Relaxed structures: Cs2MnFeC6N6

In Cs2MnFeC6N6, every Cs atom was replaced by K or Rb. Each began in the structure of Cs2MnFeC6N6, and the atoms and the lattice relaxed within its symmetry.

Cs2MnFeC6N6 (Fm-3m), spin-polarized, relaxed in r2SCAN:
{"group": "Fm-3m", "cell": {"a": 10.488}, "sites": [["C", "24e", 0, 0, 0.3211], ["Cs", "8c", 0.25, 0.25, 0.25], ["Fe", "4b", 0, 0, 0.5], ["Mn", "4a", 0, 0, 0], ["N", "24e", 0, 0, 0.2097]]}

Cs2MnFeC6N6 (Fm-3m), spin-polarized, relaxed in PBEsol:
{"group": "Fm-3m", "cell": {"a": 9.919}, "sites": [["C", "24e", 0, 0, 0.3118], ["Cs", "8c", 0.25, 0.25, 0.25], ["Fe", "4b", 0, 0, 0.5], ["Mn", "4a", 0, 0, 0], ["N", "24e", 0, 0, 0.1929]]}

K2MnFeC6N6 (Fm-3m), spin-polarized, relaxed in PBEsol:
{"group": "Fm-3m", "cell": {"a": 9.879}, "sites": [["C", "24e", 0, 0, 0.3118], ["Fe", "4b", 0, 0, 0.5], ["K", "8c", 0.25, 0.25, 0.25], ["Mn", "4a", 0, 0, 0], ["N", "24e", 0, 0, 0.1926]]}

Rb2MnFeC6N6 (Fm-3m), spin-polarized, relaxed in r2SCAN:
{"group": "Fm-3m", "cell": {"a": 10.458}, "sites": [["C", "24e", 0, 0, 0.321], ["Fe", "4b", 0, 0, 0.5], ["Mn", "4a", 0, 0, 0], ["N", "24e", 0, 0, 0.2093], ["Rb", "8c", 0.25, 0.25, 0.25]]}

Rb2MnFeC6N6 (Fm-3m), held on the lattice of Cs2MnFeC6N6, spin-polarized, relaxed in r2SCAN (doubtful: a control may not isolate what it is meant to, or may not be quite as described):
{"group": "Fm-3m", "cell": {"a": 10.027}, "sites": [["C", "24e", 0, 0, 0.3201], ["Fe", "4b", 0, 0, 0.5], ["Mn", "4a", 0, 0, 0], ["N", "24e", 0, 0, 0.2045], ["Rb", "8c", 0.25, 0.25, 0.25]]}

Rb2MnFeC6N6 (Fm-3m), held on the lattice of Cs2MnFeC6N6, spin-polarized, relaxed in PBEsol:
{"group": "Fm-3m", "cell": {"a": 9.919}, "sites": [["C", "24e", 0, 0, 0.3118], ["Fe", "4b", 0, 0, 0.5], ["Mn", "4a", 0, 0, 0], ["N", "24e", 0, 0, 0.1929], ["Rb", "8c", 0.25, 0.25, 0.25]]}
